Relaxed structures: AlNbO4

In AlNbO4, a fraction x of the Al atoms was replaced by In. Every composition used one cell of 12 atoms with 2 of these sites, and the atoms and the lattice relaxed.

AlNbO4 (C2/m), relaxed in LDA (GPAW):
{"group": "C2/m", "cell": {"a": 12.033, "b": 3.724, "c": 6.417, "beta": 107.88}, "sites": [["Al", "4i", 0.2018, 0, 0.3225], ["Nb", "4i", 0.1045, 0, 0.7356], ["O", "4i", 0.0563, 0, 0.362], ["O", "4i", 0.1406, 0, 0.0234], ["O", "4i", 0.1416, 0.5, 0.7027], ["O", "4i", 0.2368, 0.5, 0.3569]]}

AlInNb2O8 (Cm), relaxed in PBEsol (Quantum ESPRESSO):
{"group": "Cm", "cell": {"a": 12.709, "b": 3.834, "c": 6.714, "beta": 107.26}, "sites": [["Al", "2a", 0.3015, 0.5, 0.693], ["In", "2a", 0.1967, 0, 0.3123], ["Nb", "2a", 0.0988, 0, 0.7178], ["Nb", "2a", 0.3945, 0.5, 0.2633], ["O", "2a", 0.0472, 0, 0.3698], ["O", "2a", 0.1313, 0, 0.9958], ["O", "2a", 0.1404, 0.5, 0.6906], ["O", "2a", 0.2555, 0.5, 0.377], ["O", "2a", 0.2626, 0, 0.6626], ["O", "2a", 0.3569, 0.5, 0.9816], ["O", "2a", 0.3708, 0, 0.2901], ["O", "2a", 0.4438, 0.5, 0.6461]]}

AlInNb2O8 (Cm), relaxed in LDA (GPAW):
{"group": "Cm", "cell": {"a": 12.582, "b": 3.788, "c": 6.653, "beta": 107.34}, "sites": [["Al", "2a", 0.3019, 0.5, 0.693], ["In", "2a", 0.1961, 0, 0.3119], ["Nb", "2a", 0.0987, 0, 0.7186], ["Nb", "2a", 0.3946, 0.5, 0.2623], ["O", "2a", 0.0463, 0, 0.3686], ["O", "2a", 0.1318, 0, 0.9943], ["O", "2a", 0.1397, 0.5, 0.6901], ["O", "2a", 0.2558, 0.5, 0.3772], ["O", "2a", 0.2629, 0, 0.6634], ["O", "2a", 0.3571, 0.5, 0.983], ["O", "2a", 0.3707, 0, 0.2904], ["O", "2a", 0.4445, 0.5, 0.6471]]}

InNbO4 (C2/m), relaxed in PBEsol (Quantum ESPRESSO):
{"group": "C2/m", "cell": {"a": 13.265, "b": 3.874, "c": 6.938, "beta": 107.37}, "sites": [["In", "4i", 0.1937, 0, 0.2981], ["Nb", "4i", 0.0982, 0, 0.7161], ["O", "4i", 0.0506, 0, 0.3708], ["O", "4i", 0.1268, 0.5, 0.6943], ["O", "4i", 0.1304, 0, 0.9875], ["O", "4i", 0.2465, 0, 0.6473]]}
